Relaxed structures: Ta3Nb3Sn2

A uniaxial stress strained Ta3Nb3Sn2 along [100]. Positive strain is tensile. The atoms and the rest of the lattice relaxed, so that the only stress is the imposed one.

Ta3Nb3Sn2 (Pmm2), -2% uniaxial strain along [100], relaxed in PBEsol (VASP):
{"group": "Pmm2", "cell": {"a": 5.097, "b": 5.34, "c": 5.298}, "sites": [["Nb", "1b", 0, 0.5, 0.7576], ["Nb", "2e", 0.2528, 0, 0.4987], ["Sn", "1a", 0, 0, 0.9983], ["Sn", "1d", 0.5, 0.5, 0.502], ["Ta", "1b", 0, 0.5, 0.2412], ["Ta", "2h", 0.5, 0.2551, 0.0017]]}

Ta3Nb3Sn2 (Pmm2), -1% uniaxial strain along [100], relaxed in PBEsol (VASP):
{"group": "Pmm2", "cell": {"a": 5.149, "b": 5.329, "c": 5.278}, "sites": [["Nb", "1b", 0, 0.5, 0.7569], ["Nb", "2e", 0.2537, 0, 0.4987], ["Sn", "1a", 0, 0, 0.9983], ["Sn", "1d", 0.5, 0.5, 0.5021], ["Ta", "1b", 0, 0.5, 0.2418], ["Ta", "2h", 0.5, 0.254, 0.0017]]}

Ta3Nb3Sn2 (Pmm2), +1% uniaxial strain along [100], relaxed in PBEsol (VASP):
{"group": "Pmm2", "cell": {"a": 5.253, "b": 5.312, "c": 5.233}, "sites": [["Nb", "1b", 0, 0.5, 0.7542], ["Nb", "2e", 0.2566, 0, 0.4986], ["Sn", "1a", 0, 0, 0.9981], ["Sn", "1d", 0.5, 0.5, 0.5022], ["Ta", "1b", 0, 0.5, 0.245], ["Ta", "2h", 0.5, 0.2508, 0.0017]]}

Ta3Nb3Sn2 (Pmm2), +2% uniaxial strain along [100], relaxed in PBEsol (VASP):
{"group": "Pmm2", "cell": {"a": 5.297, "b": 5.305, "c": 5.216}, "sites": [["Nb", "1c", 0.5, 0, 0.2483], ["Nb", "2g", 0, 0.257, 0.5014], ["Sn", "1a", 0, 0, 0.002], ["Sn", "1d", 0.5, 0.5, 0.4979], ["Ta", "1c", 0.5, 0, 0.7523], ["Ta", "2f", 0.2487, 0.5, 0.9984]]}

Ta3Nb3Sn2 (Pmm2), +2% uniaxial strain along [100], other dimensions held, relaxed in PBEsol (VASP):
{"group": "Pmm2", "cell": {"a": 5.305, "b": 5.321, "c": 5.257}, "sites": [["Nb", "1b", 0, 0.5, 0.7528], ["Nb", "2e", 0.2563, 0, 0.4986], ["Sn", "1a", 0, 0, 0.998], ["Sn", "1d", 0.5, 0.5, 0.5022], ["Ta", "1b", 0, 0.5, 0.2464], ["Ta", "2h", 0.5, 0.2499, 0.0017]]}
